Relaxed structures: MgAl2O4

In MgAl2O4, one Al atom in 20 was replaced by Co, Ni or As. All runs used one cell of 70 atoms, in which the atoms and the lattice relaxed.

MgAl2O4 (Cmcm), relaxed in HISS:
{"group": "Cmcm", "cell": {"a": 2.761, "b": 9.123, "c": 9.324}, "sites": [["Al", "8f", 0, 0.3656, 0.573], ["Mg", "4c", 0, 0.1113, 0.75], ["O", "4a", 0, 0, 0], ["O", "4c", 0, 0.4514, 0.75], ["O", "8f", 0, 0.2697, 0.1099]]}

Co substituting for Al in MgAl2O4 (Cmcm), 1 in 20, spin-polarized, relaxed in HSE06:
70
Lattice="6.9444 4.5877 0.0002 6.9444 -4.5877 -0.0002 0 -0.0003 -9.3714" pbc="T T T"
O 8.333 -0.008 -9.366
Al 4.171 -1.237 -8.695
Al 6.945 -1.237 -8.695
Al 9.722 -1.237 -8.695
Al 5.552 3.351 -8.695
Co 8.333 3.386 -8.638
O 5.562 -2.471 -8.345
O 8.333 -2.491 -8.345
O 4.16 2.117 -8.345
O 6.886 2.058 -8.33
O 9.78 2.058 -8.33
Mg 6.927 -3.536 -7.024
O 6.946 -0.455 -7.029
O 9.721 -0.455 -7.029
O 1.389 -0.417 -6.976
O 4.154 -0.441 -7.033
O 12.513 -0.441 -7.033
Mg 5.557 1.006 -7.025
Mg 8.333 1.013 -7.046
Mg 11.11 1.006 -7.025
Mg 2.795 1.052 -7.024
O 5.554 -2.474 -5.718
O 8.333 -2.474 -5.715
O 4.168 2.114 -5.718
O 6.952 2.119 -5.709
O 9.714 2.119 -5.709
Al 4.164 -1.233 -5.373
Al 6.945 -1.229 -5.366
Al 9.721 -1.229 -5.366
Al 5.559 3.354 -5.372
Al 8.333 3.346 -5.32
O 0.001 0.001 -4.679
O 2.777 0.001 -4.679
O 5.557 0.003 -4.697
O 8.333 0.002 -4.684
O 11.11 0.003 -4.697
Al 5.554 -3.35 -4.004
Al 8.333 -3.35 -4
Al 4.168 1.237 -4.004
Al 6.942 1.234 -3.997
Al 9.724 1.234 -3.997
O 4.167 -2.11 -3.66
O 6.944 -2.111 -3.659
O 9.722 -2.111 -3.659
O 5.555 2.477 -3.659
O 8.333 2.472 -3.638
O 4.175 0.447 -2.354
O 12.492 0.447 -2.354
Mg 2.787 -1.011 -2.327
Mg 5.558 -1.016 -2.338
Mg 8.333 -1.017 -2.342
Mg 11.109 -1.016 -2.338
O 1.389 0.439 -2.343
O 6.944 0.44 -2.345
O 9.722 0.44 -2.345
Mg 6.936 3.576 -2.327
O 4.166 -2.116 -1.038
O 6.948 -2.108 -1.038
O 9.718 -2.108 -1.038
O 8.333 2.444 -1.037
O 5.556 2.472 -1.038
Al 8.333 -3.355 -0.69
Al 5.552 -3.35 -0.693
Al 4.17 1.238 -0.693
Al 6.938 1.222 -0.681
Al 9.729 1.222 -0.681
O 2.834 0.026 -0.036
O 5.562 -0.012 -0.013
O 11.104 -0.012 -0.013
O 13.832 0.026 -0.036

Co substituting for Al in MgAl2O4 (Cmcm), 1 in 20, spin-polarized, relaxed in PBEsol:
70
Lattice="6.9704 4.6046 -0.0003 6.9704 -4.6046 0.0003 0 0.0007 -9.3983" pbc="T T T"
O 8.364 -0.007 -9.391
Al 4.174 -1.239 -8.719
Al 6.967 -1.238 -8.721
Al 9.761 -1.238 -8.721
Al 5.585 3.366 -8.719
Co 8.364 3.412 -8.66
O 5.579 -2.481 -8.366
O 8.364 -2.507 -8.364
O 4.179 2.123 -8.367
O 6.909 2.059 -8.351
O 9.82 2.059 -8.351
O 4.162 -0.439 -7.052
O 12.567 -0.439 -7.052
Mg 8.364 1.033 -7.091
Mg 6.953 -3.541 -7.047
O 6.972 -0.454 -7.05
O 9.756 -0.454 -7.05
O 1.394 -0.431 -6.993
Mg 5.576 1.011 -7.044
Mg 11.153 1.011 -7.044
Mg 2.806 1.064 -7.048
O 5.575 -2.485 -5.737
O 8.364 -2.489 -5.735
O 4.184 2.119 -5.737
O 6.979 2.124 -5.729
O 9.75 2.124 -5.729
Al 4.178 -1.237 -5.388
Al 6.973 -1.231 -5.383
Al 9.756 -1.231 -5.383
Al 5.58 3.368 -5.388
Al 8.364 3.354 -5.326
O 0.003 0 -4.693
O 2.786 0 -4.693
O 5.577 0.005 -4.712
O 8.364 0 -4.694
O 11.152 0.005 -4.712
Al 5.575 -3.362 -4.014
Al 8.364 -3.363 -4.009
Al 4.183 1.243 -4.015
Al 6.968 1.236 -4.007
Al 9.761 1.236 -4.007
O 4.182 -2.114 -3.667
O 6.97 -2.115 -3.667
O 9.759 -2.115 -3.667
O 5.577 2.491 -3.667
O 8.364 2.482 -3.643
O 4.19 0.449 -2.362
O 6.97 0.44 -2.351
O 9.759 0.44 -2.351
O 12.538 0.449 -2.362
Mg 2.796 -1.018 -2.328
Mg 5.578 -1.021 -2.342
Mg 8.364 -1.026 -2.345
Mg 11.151 -1.021 -2.342
O 1.394 0.438 -2.348
Mg 6.962 3.586 -2.329
O 4.178 -2.118 -1.045
O 6.974 -2.113 -1.042
O 9.754 -2.113 -1.042
O 5.58 2.487 -1.045
O 8.364 2.453 -1.049
Al 5.567 -3.36 -0.697
Al 8.364 -3.377 -0.686
Al 4.191 1.244 -0.697
Al 6.968 1.228 -0.684
Al 9.761 1.228 -0.684
O 2.851 0.029 -0.038
O 5.582 -0.012 -0.015
O 11.147 -0.012 -0.015
O 13.878 0.029 -0.038

Co substituting for Al in MgAl2O4 (Cmcm), 1 in 20, spin-polarized, relaxed in r2SCAN:
70
Lattice="6.9518 4.5937 -0.0002 6.9518 -4.5937 0.0002 0 0.0004 -9.3857" pbc="T T T"
O 8.342 -0.008 -9.379
Al 4.17 -1.236 -8.707
Al 6.951 -1.236 -8.708
Al 9.733 -1.236 -8.708
Al 5.563 3.357 -8.708
Co 8.342 3.398 -8.647
O 5.567 -2.472 -8.357
O 8.342 -2.496 -8.356
O 4.166 2.122 -8.358
O 6.889 2.057 -8.341
O 9.796 2.057 -8.341
Mg 8.342 1.025 -7.07
Mg 6.933 -3.532 -7.037
O 6.953 -0.453 -7.04
O 9.731 -0.453 -7.04
O 1.39 -0.42 -6.981
O 4.155 -0.438 -7.043
O 12.53 -0.438 -7.043
Mg 5.562 1.011 -7.035
Mg 11.122 1.011 -7.035
Mg 2.799 1.062 -7.037
O 5.56 -2.476 -5.727
O 8.342 -2.477 -5.725
O 4.173 2.118 -5.728
O 6.96 2.123 -5.719
O 9.724 2.123 -5.719
Al 4.168 -1.234 -5.382
Al 6.953 -1.229 -5.376
Al 9.731 -1.229 -5.376
Al 5.565 3.36 -5.382
Al 8.342 3.348 -5.322
O 0.002 0 -4.686
O 2.779 0 -4.686
O 5.562 0.004 -4.705
O 8.342 0.001 -4.689
O 11.122 0.004 -4.705
Al 5.56 -3.355 -4.009
Al 8.342 -3.355 -4.004
Al 4.172 1.239 -4.009
Al 6.949 1.234 -4.002
Al 9.735 1.234 -4.002
O 4.171 -2.113 -3.664
O 6.952 -2.114 -3.664
O 9.733 -2.114 -3.664
O 5.561 2.48 -3.664
O 8.342 2.474 -3.641
O 4.18 0.447 -2.359
O 12.505 0.447 -2.359
Mg 2.79 -1.017 -2.326
Mg 5.564 -1.021 -2.34
Mg 8.342 -1.023 -2.345
Mg 11.12 -1.021 -2.34
O 1.39 0.437 -2.346
O 6.952 0.439 -2.349
O 9.733 0.439 -2.349
Mg 6.943 3.577 -2.327
O 4.169 -2.118 -1.041
O 6.956 -2.111 -1.041
O 9.729 -2.111 -1.041
O 8.342 2.443 -1.043
O 5.564 2.475 -1.041
Al 5.555 -3.354 -0.696
Al 8.342 -3.364 -0.69
Al 4.177 1.24 -0.696
Al 6.946 1.223 -0.683
Al 9.738 1.223 -0.683
O 2.843 0.029 -0.038
O 5.568 -0.013 -0.015
O 11.116 -0.013 -0.015
O 13.842 0.029 -0.038

Co substituting for Al in MgAl2O4 (Cmcm), 1 in 20, spin-polarized, relaxed in r2SCAN+rVV10:
70
Lattice="6.9389 4.5854 -0.0003 6.9389 -4.5854 0.0003 0 0.0005 -9.3665" pbc="T T T"
O 8.327 -0.007 -9.361
Al 4.161 -1.233 -8.69
Al 6.938 -1.233 -8.69
Al 9.716 -1.233 -8.69
Al 5.553 3.352 -8.69
Co 8.327 3.391 -8.628
O 5.556 -2.469 -8.338
O 8.327 -2.492 -8.337
O 4.159 2.116 -8.339
O 6.878 2.053 -8.323
O 9.776 2.053 -8.323
Mg 8.327 1.025 -7.055
Mg 6.921 -3.524 -7.021
O 6.94 -0.452 -7.026
O 9.713 -0.452 -7.026
O 1.388 -0.416 -6.967
O 4.146 -0.437 -7.029
O 12.507 -0.437 -7.029
Mg 5.551 1.011 -7.019
Mg 11.102 1.011 -7.019
Mg 2.793 1.062 -7.022
O 5.55 -2.473 -5.717
O 8.327 -2.474 -5.715
O 4.165 2.113 -5.718
O 6.947 2.118 -5.71
O 9.706 2.118 -5.71
Al 4.16 -1.231 -5.371
Al 6.94 -1.225 -5.365
Al 9.713 -1.225 -5.365
Al 5.555 3.355 -5.371
Al 8.327 3.343 -5.312
O 0.002 0.001 -4.677
O 2.774 0.001 -4.677
O 5.552 0.004 -4.696
O 8.327 0.001 -4.68
O 11.101 0.004 -4.696
Al 5.55 -3.349 -4
Al 8.327 -3.35 -3.996
Al 4.164 1.236 -4.001
Al 6.937 1.231 -3.994
Al 9.717 1.231 -3.994
O 4.163 -2.108 -3.655
O 6.939 -2.108 -3.654
O 9.715 -2.108 -3.654
O 5.551 2.478 -3.655
O 8.327 2.471 -3.633
O 4.172 0.446 -2.354
O 12.482 0.446 -2.354
Mg 2.784 -1.017 -2.322
Mg 5.553 -1.021 -2.335
Mg 8.327 -1.024 -2.339
Mg 11.1 -1.021 -2.335
O 1.388 0.436 -2.341
O 6.939 0.437 -2.344
O 9.715 0.437 -2.344
Mg 6.93 3.568 -2.322
O 4.161 -2.113 -1.041
O 6.943 -2.106 -1.04
O 9.711 -2.106 -1.04
O 8.327 2.441 -1.045
O 5.554 2.472 -1.041
Al 8.327 -3.36 -0.688
Al 5.545 -3.349 -0.694
Al 4.17 1.237 -0.695
Al 6.934 1.22 -0.682
Al 9.719 1.22 -0.682
O 2.837 0.028 -0.039
O 5.557 -0.013 -0.015
O 11.096 -0.013 -0.015
O 13.817 0.028 -0.039

Co substituting for Al in MgAl2O4 (Cmcm), 1 in 20, spin-polarized, relaxed in HISS:
70
Lattice="6.9172 4.5705 0.0001 6.9172 -4.5705 -0.0001 0 -0.0002 -9.3341" pbc="T T T"
O 8.301 -0.007 -9.33
Al 4.156 -1.23 -8.661
Al 6.918 -1.232 -8.659
Al 9.683 -1.232 -8.659
Al 5.528 3.34 -8.66
Co 8.301 3.369 -8.606
O 5.54 -2.46 -8.313
O 8.301 -2.479 -8.313
O 4.144 2.11 -8.313
O 6.862 2.055 -8.298
O 9.74 2.055 -8.298
Mg 6.902 -3.521 -6.99
O 6.918 -0.454 -7.001
O 9.683 -0.454 -7.001
O 1.383 -0.415 -6.952
O 4.139 -0.441 -7.005
O 12.462 -0.441 -7.005
Mg 2.783 1.049 -6.99
Mg 5.534 1.006 -6.997
Mg 8.301 1.009 -7.012
Mg 11.067 1.006 -6.997
O 5.533 -2.463 -5.694
O 8.301 -2.462 -5.691
O 4.151 2.107 -5.694
O 6.924 2.112 -5.687
O 9.677 2.112 -5.687
Al 4.148 -1.228 -5.352
Al 5.536 3.342 -5.351
Al 6.918 -1.224 -5.345
Al 9.683 -1.224 -5.345
Al 8.301 3.335 -5.305
O 6.918 -4.569 -4.663
O 2.766 0.002 -4.663
O 5.535 0.003 -4.677
O 8.301 0.003 -4.667
O 11.066 0.003 -4.677
Al 5.533 -3.339 -3.988
Al 8.301 -3.339 -3.985
Al 4.151 1.232 -3.988
Al 6.915 1.23 -3.982
Al 9.686 1.23 -3.982
O 4.151 -2.104 -3.646
O 6.917 -2.104 -3.645
O 9.684 -2.104 -3.645
O 5.533 2.467 -3.646
O 8.301 2.463 -3.627
Mg 2.775 -1.011 -2.319
Mg 5.536 -1.016 -2.33
Mg 8.301 -1.016 -2.333
Mg 11.065 -1.016 -2.33
O 1.383 0.44 -2.334
O 4.158 0.447 -2.344
O 6.917 0.441 -2.336
O 9.684 0.441 -2.336
O 12.443 0.447 -2.344
Mg 6.909 3.56 -2.319
O 4.149 -2.11 -1.033
O 6.921 -2.101 -1.033
O 9.68 -2.101 -1.033
O 8.301 2.436 -1.031
O 5.535 2.461 -1.032
Al 5.531 -3.338 -0.69
Al 8.301 -3.342 -0.687
Al 4.153 1.232 -0.689
Al 6.91 1.216 -0.679
Al 9.691 1.216 -0.679
O 2.821 0.024 -0.035
O 5.54 -0.011 -0.013
O 11.061 -0.011 -0.013
O 13.781 0.024 -0.035

Ni substituting for Al in MgAl2O4 (Cmcm), 1 in 20, spin-polarized, relaxed in HSE06:
70
Lattice="6.9446 4.5857 -0.0068 6.9446 -4.5857 0.0068 0 0.014 -9.344" pbc="T T T"
O 8.334 0.013 -9.338
Al 4.157 -1.215 -8.664
Al 6.943 -1.223 -8.662
Al 9.725 -1.223 -8.662
Ni 8.334 3.341 -8.682
Al 5.565 3.371 -8.671
O 5.553 -2.453 -8.316
O 8.334 -2.468 -8.315
O 4.169 2.133 -8.322
O 6.902 2.078 -8.31
O 9.765 2.078 -8.31
Mg 6.94 -3.557 -7.037
O 1.389 -0.43 -7.008
O 4.163 -0.433 -7.006
O 6.946 -0.437 -7.006
O 9.721 -0.437 -7.006
O 12.504 -0.433 -7.006
Mg 2.783 1.028 -7.044
Mg 5.553 1.02 -6.99
Mg 8.334 1.034 -7.036
Mg 11.114 1.02 -6.99
O 5.553 -2.467 -5.698
O 8.334 -2.473 -5.701
O 4.17 2.119 -5.705
O 6.952 2.12 -5.695
O 9.715 2.12 -5.695
Al 4.164 -1.224 -5.352
Al 6.947 -1.229 -5.355
Al 9.72 -1.229 -5.355
Al 5.559 3.361 -5.359
Al 8.334 3.35 -5.344
O 0.006 0.004 -4.673
O 2.772 0.004 -4.673
O 5.557 0.011 -4.677
O 8.334 0.006 -4.664
O 11.11 0.011 -4.677
Al 5.554 -3.339 -3.99
Al 8.334 -3.347 -3.988
Al 4.169 1.247 -3.997
Al 6.945 1.239 -3.987
Al 9.722 1.239 -3.987
O 4.166 -2.1 -3.642
O 6.945 -2.104 -3.643
O 9.722 -2.104 -3.643
O 5.557 2.486 -3.649
O 8.334 2.48 -3.619
Mg 2.795 -0.997 -2.331
Mg 5.561 -1.008 -2.328
Mg 8.334 -1.018 -2.326
Mg 11.106 -1.008 -2.328
O 1.389 0.441 -2.334
O 4.177 0.456 -2.347
O 6.952 0.454 -2.33
O 9.716 0.454 -2.33
O 12.49 0.456 -2.347
Mg 6.928 3.588 -2.338
O 4.161 -2.108 -1.03
O 6.948 -2.104 -1.029
O 9.719 -2.104 -1.029
O 5.561 2.478 -1.037
O 8.334 2.477 -0.988
Al 8.334 -3.366 -0.667
Al 5.554 -3.34 -0.682
Al 4.169 1.245 -0.689
Al 6.925 1.216 -0.667
Al 9.742 1.216 -0.667
O 2.83 0.031 -0.016
O 5.562 -0.005 -0.01
O 11.105 -0.005 -0.01
O 13.838 0.031 -0.016

Ni substituting for Al in MgAl2O4 (Cmcm), 1 in 20, spin-polarized, relaxed in PBEsol:
70
Lattice="6.9718 4.6028 -0.007 6.9718 -4.6028 0.007 0 0.0142 -9.3675" pbc="T T T"
O 8.366 0.012 -9.365
Al 4.166 -1.216 -8.685
Al 6.968 -1.226 -8.684
Al 9.764 -1.226 -8.684
Al 5.595 3.387 -8.692
Ni 8.366 3.354 -8.704
O 5.57 -2.463 -8.334
O 8.366 -2.479 -8.332
O 4.191 2.139 -8.341
O 6.932 2.081 -8.332
O 9.8 2.081 -8.332
Mg 6.968 -3.572 -7.061
Mg 2.793 1.031 -7.068
Mg 8.366 1.046 -7.06
O 1.394 -0.427 -7.018
O 4.178 -0.434 -7.022
O 6.974 -0.436 -7.024
O 9.758 -0.436 -7.024
O 12.554 -0.434 -7.022
Mg 5.572 1.023 -7.002
Mg 11.16 1.023 -7.002
O 5.575 -2.48 -5.715
O 8.366 -2.487 -5.717
O 4.185 2.122 -5.722
O 6.979 2.124 -5.713
O 9.753 2.124 -5.713
Al 4.18 -1.229 -5.365
Al 6.976 -1.234 -5.37
Al 9.757 -1.234 -5.37
Al 5.581 3.374 -5.372
Al 8.366 3.363 -5.359
O 0.006 0.003 -4.68
O 2.783 0.003 -4.68
O 5.579 0.01 -4.688
O 8.366 0.005 -4.677
O 11.154 0.01 -4.688
Al 5.576 -3.352 -4
Al 8.366 -3.36 -3.995
Al 6.973 1.242 -3.997
Al 9.76 1.242 -3.997
Al 4.184 1.251 -4.007
O 5.578 2.498 -3.656
O 4.182 -2.105 -3.649
O 6.972 -2.108 -3.649
O 9.76 -2.108 -3.649
O 8.366 2.491 -3.624
O 4.194 0.457 -2.352
O 12.538 0.457 -2.352
Mg 2.805 -1.001 -2.336
Mg 5.582 -1.013 -2.338
Mg 8.366 -1.026 -2.326
Mg 11.15 -1.013 -2.338
O 1.394 0.443 -2.338
O 6.979 0.453 -2.338
O 9.753 0.453 -2.338
Mg 6.956 3.601 -2.343
O 4.175 -2.109 -1.037
O 6.974 -2.11 -1.032
O 9.758 -2.11 -1.032
O 5.585 2.494 -1.044
O 8.366 2.488 -1.003
Al 8.366 -3.388 -0.662
Al 5.571 -3.349 -0.685
Al 6.955 1.221 -0.673
Al 9.777 1.221 -0.673
Al 4.19 1.254 -0.692
O 2.843 0.034 -0.011
O 5.584 -0.002 -0.009
O 11.148 -0.002 -0.009
O 13.89 0.034 -0.011

Ni substituting for Al in MgAl2O4 (Cmcm), 1 in 20, spin-polarized, relaxed in r2SCAN:
70
Lattice="6.9527 4.592 -0.0067 6.9527 -4.592 0.0067 0 0.0137 -9.3571" pbc="T T T"
O 8.343 0.014 -9.351
Al 4.159 -1.215 -8.675
Al 6.95 -1.223 -8.674
Al 9.737 -1.223 -8.674
Ni 8.343 3.347 -8.691
Al 5.575 3.377 -8.682
O 5.558 -2.455 -8.327
O 8.343 -2.471 -8.326
O 4.175 2.137 -8.333
O 6.907 2.076 -8.322
O 9.78 2.076 -8.322
Mg 6.947 -3.558 -7.051
Mg 2.787 1.034 -7.057
Mg 8.343 1.04 -7.051
O 1.391 -0.422 -7.007
O 4.167 -0.433 -7.015
O 6.955 -0.437 -7.016
O 9.732 -0.437 -7.016
O 12.52 -0.433 -7.015
Mg 5.558 1.023 -6.997
Mg 11.128 1.023 -6.997
O 5.559 -2.47 -5.707
O 8.343 -2.476 -5.709
O 4.174 2.122 -5.714
O 6.96 2.124 -5.704
O 9.727 2.124 -5.704
Al 4.169 -1.226 -5.36
Al 6.956 -1.23 -5.364
Al 9.73 -1.23 -5.364
Al 5.565 3.366 -5.367
Al 8.343 3.354 -5.351
O 0.005 0.003 -4.676
O 2.776 0.003 -4.676
O 5.564 0.01 -4.683
O 8.343 0.004 -4.67
O 11.123 0.01 -4.683
Al 8.343 -3.353 -3.991
Al 5.56 -3.345 -3.995
Al 4.173 1.247 -4.002
Al 6.953 1.239 -3.992
Al 9.733 1.239 -3.992
O 5.563 2.488 -3.653
O 4.171 -2.103 -3.647
O 6.953 -2.108 -3.648
O 9.733 -2.108 -3.648
O 8.343 2.481 -3.623
O 4.183 0.456 -2.35
O 12.503 0.456 -2.35
Mg 2.798 -1 -2.333
Mg 5.567 -1.013 -2.333
Mg 8.343 -1.024 -2.329
Mg 11.119 -1.013 -2.333
O 1.391 0.441 -2.336
O 6.96 0.452 -2.334
O 9.727 0.452 -2.334
Mg 6.936 3.592 -2.34
O 4.165 -2.11 -1.033
O 6.956 -2.108 -1.031
O 9.731 -2.108 -1.031
O 5.569 2.482 -1.04
O 8.343 2.476 -1.002
Al 8.343 -3.374 -0.667
Al 5.558 -3.344 -0.684
Al 4.176 1.248 -0.691
Al 6.934 1.217 -0.671
Al 9.753 1.217 -0.671
O 2.837 0.034 -0.016
O 5.569 -0.005 -0.011
O 11.118 -0.005 -0.011
O 13.85 0.034 -0.016

Ni substituting for Al in MgAl2O4 (Cmcm), 1 in 20, spin-polarized, relaxed in r2SCAN+rVV10:
70
Lattice="6.9394 4.5838 -0.0068 6.9394 -4.5838 0.0068 0 0.0139 -9.3375" pbc="T T T"
O 8.327 0.015 -9.331
Al 4.151 -1.212 -8.656
Al 6.937 -1.22 -8.656
Al 9.718 -1.22 -8.656
Ni 8.327 3.342 -8.674
Al 5.565 3.372 -8.663
O 5.547 -2.452 -8.307
O 8.327 -2.467 -8.307
O 4.168 2.132 -8.314
O 6.894 2.072 -8.302
O 9.76 2.072 -8.302
Mg 6.934 -3.55 -7.034
O 1.388 -0.421 -6.993
O 4.159 -0.431 -7.001
O 6.941 -0.434 -7.001
O 9.713 -0.434 -7.001
O 12.496 -0.431 -7.001
Mg 2.781 1.034 -7.041
Mg 5.548 1.023 -6.983
Mg 8.327 1.041 -7.037
Mg 11.107 1.023 -6.983
O 5.549 -2.467 -5.697
O 8.327 -2.474 -5.7
O 4.166 2.117 -5.704
O 6.946 2.118 -5.694
O 9.708 2.118 -5.694
Al 6.943 -1.227 -5.352
Al 9.712 -1.227 -5.352
Al 5.554 3.361 -5.356
Al 4.161 -1.223 -5.349
Al 8.327 3.349 -5.34
O 0.005 0.003 -4.667
O 2.77 0.003 -4.667
O 5.553 0.011 -4.673
O 8.327 0.003 -4.66
O 11.102 0.011 -4.673
Al 5.55 -3.339 -3.986
Al 8.327 -3.348 -3.983
Al 4.165 1.244 -3.993
Al 6.939 1.237 -3.983
Al 9.715 1.237 -3.983
O 4.163 -2.098 -3.637
O 6.94 -2.103 -3.638
O 9.714 -2.103 -3.638
O 5.552 2.486 -3.644
O 8.327 2.478 -3.614
Mg 2.792 -1.001 -2.326
Mg 5.556 -1.013 -2.328
Mg 8.327 -1.024 -2.327
Mg 11.098 -1.013 -2.328
O 1.388 0.439 -2.332
O 4.174 0.454 -2.345
O 6.947 0.451 -2.329
O 9.708 0.451 -2.329
O 12.48 0.454 -2.345
Mg 6.923 3.583 -2.332
O 4.157 -2.104 -1.033
O 6.942 -2.103 -1.031
O 9.713 -2.103 -1.031
O 5.558 2.48 -1.039
O 8.327 2.474 -1.001
Al 8.327 -3.369 -0.665
Al 5.547 -3.338 -0.683
Al 4.168 1.245 -0.69
Al 6.921 1.214 -0.669
Al 9.733 1.214 -0.669
O 2.83 0.033 -0.016
O 5.558 -0.005 -0.011
O 11.097 -0.005 -0.011
O 13.825 0.033 -0.016

Ni substituting for Al in MgAl2O4 (Cmcm), 1 in 20, spin-polarized, relaxed in HISS:
70
Lattice="6.916 4.5675 -0.0068 6.916 -4.5675 0.0068 0 0.0139 -9.3076" pbc="T T T"
O 8.299 0.014 -9.302
Al 4.141 -1.21 -8.63
Al 6.914 -1.218 -8.628
Al 9.685 -1.218 -8.628
Ni 8.299 3.327 -8.648
Al 5.541 3.357 -8.636
O 8.299 -2.456 -8.284
O 5.531 -2.442 -8.284
O 4.151 2.125 -8.291
O 6.875 2.074 -8.279
O 9.723 2.074 -8.279
Mg 6.911 -3.541 -7.008
O 1.383 -0.434 -6.987
O 4.146 -0.433 -6.978
O 6.918 -0.437 -6.978
O 9.681 -0.437 -6.978
O 12.453 -0.433 -6.978
Mg 2.771 1.027 -7.015
Mg 5.53 1.019 -6.965
Mg 8.299 1.031 -7.005
Mg 11.068 1.019 -6.965
O 5.53 -2.456 -5.675
O 8.299 -2.462 -5.678
O 4.153 2.112 -5.682
O 6.923 2.113 -5.672
O 9.676 2.113 -5.672
Al 4.147 -1.219 -5.331
Al 6.919 -1.223 -5.334
Al 9.68 -1.223 -5.334
Al 5.535 3.349 -5.338
Al 8.299 3.338 -5.326
O 0.006 0.004 -4.656
O 2.76 0.004 -4.656
O 5.534 0.011 -4.657
O 11.064 0.011 -4.657
O 8.299 0.006 -4.646
Al 5.531 -3.327 -3.975
Al 8.299 -3.334 -3.972
Al 4.152 1.24 -3.982
Al 6.917 1.234 -3.971
Al 9.682 1.234 -3.971
O 4.149 -2.093 -3.629
O 6.916 -2.098 -3.631
O 9.682 -2.098 -3.631
O 5.533 2.475 -3.636
O 8.299 2.469 -3.607
Mg 2.782 -0.996 -2.321
Mg 5.538 -1.007 -2.321
Mg 8.299 -1.015 -2.316
Mg 11.06 -1.007 -2.321
O 1.383 0.442 -2.325
O 4.159 0.455 -2.338
O 6.923 0.454 -2.321
O 9.676 0.454 -2.321
O 12.439 0.455 -2.338
Mg 6.9 3.571 -2.328
O 4.145 -2.101 -1.024
O 6.919 -2.098 -1.024
O 9.679 -2.098 -1.024
O 5.538 2.467 -1.031
O 8.299 2.471 -0.978
Al 8.299 -3.353 -0.665
Al 5.532 -3.329 -0.679
Al 4.15 1.238 -0.685
Al 6.896 1.211 -0.664
Al 9.702 1.211 -0.664
O 2.815 0.029 -0.015
O 5.539 -0.005 -0.009
O 11.06 -0.005 -0.009
O 13.783 0.029 -0.015

As substituting for Al in MgAl2O4 (Cmcm), 1 in 20, relaxed in HSE06:
70
Lattice="6.9751 4.6043 -0.0008 6.9751 -4.6043 0.0008 0 0.0017 -9.4319" pbc="T T T"
Al 4.223 -1.167 -8.789
Al 6.979 -1.238 -8.761
Al 9.761 -1.238 -8.761
Al 5.543 3.438 -8.789
As 8.37 3.307 -8.591
O 8.37 -2.528 -8.401
O 5.553 -2.431 -8.41
O 6.964 2.083 -8.361
O 9.776 2.083 -8.361
O 4.213 2.173 -8.41
Mg 6.962 -3.546 -7.06
O 6.968 -0.471 -7.071
O 9.772 -0.471 -7.071
O 4.162 -0.432 -7.083
O 12.578 -0.432 -7.083
Mg 5.573 1.013 -7.091
Mg 11.167 1.013 -7.091
Mg 2.803 1.058 -7.06
O 1.395 -0.413 -6.878
Mg 8.37 0.923 -6.855
O 5.577 -2.489 -5.758
O 4.188 2.115 -5.759
O 8.37 -2.484 -5.746
O 6.978 2.123 -5.734
O 9.762 2.123 -5.734
Al 4.18 -1.238 -5.411
Al 6.969 -1.249 -5.399
Al 9.771 -1.249 -5.399
Al 5.585 3.366 -5.412
Al 8.37 3.36 -5.285
O 8.37 0.015 -4.775
O 2.801 -0.003 -4.673
O 5.583 -0.01 -4.735
O 11.157 -0.01 -4.735
O 13.939 -0.003 -4.673
Al 5.58 -3.372 -4.04
Al 8.37 -3.364 -4.014
Al 4.185 1.233 -4.041
Al 6.965 1.243 -4.016
Al 9.775 1.243 -4.016
O 4.193 -2.123 -3.692
O 6.977 -2.124 -3.692
O 9.763 -2.124 -3.692
O 5.572 2.481 -3.692
O 8.37 2.464 -3.664
Mg 5.586 -1.019 -2.429
Mg 11.154 -1.019 -2.429
O 6.976 0.411 -2.393
O 9.764 0.411 -2.393
O 4.227 0.465 -2.394
O 12.513 0.465 -2.394
Mg 2.813 -0.987 -2.283
Mg 8.37 -1.047 -2.306
O 1.395 0.438 -2.339
Mg 6.952 3.618 -2.284
O 8.37 2.348 -1.119
O 4.156 -2.119 -1.044
O 6.98 -2.103 -1.05
O 9.76 -2.103 -1.05
O 5.609 2.485 -1.045
Al 8.37 -3.395 -0.672
Al 5.549 -3.314 -0.732
Al 6.984 1.191 -0.729
Al 9.756 1.191 -0.729
Al 4.216 1.291 -0.733
O 3.012 0.099 -0.105
O 13.728 0.099 -0.105
O 5.65 0.018 0
O 8.37 -0.036 -0.015
O 11.091 0.018 0
